Relaxed structures: ZrCo6Ge3Si3

In ZrCo6Ge3Si3, every Co atom was replaced by Ni, Ru, Pd or Ir. Each began in the structure of ZrCo6Ge3Si3, and the atoms and the lattice relaxed within its symmetry.

ZrRu6Ge3Si3 (P-6m2), held on the lattice of ZrCo6Ge3Si3, relaxed in PBEsol (VASP):
{"group": "P-6m2", "cell": {"a": 4.918, "c": 7.613}, "sites": [["Ge", "1c", "1/3", "2/3", 0], ["Ge", "1d", "1/3", "2/3", 0.5], ["Ge", "1e", "2/3", "1/3", 0], ["Ru", "6n", 0.5006, 0.0011, 0.2537], ["Si", "1f", "2/3", "1/3", 0.5], ["Si", "2g", 0, 0, 0.3486], ["Zr", "1a", 0, 0, 0]]}
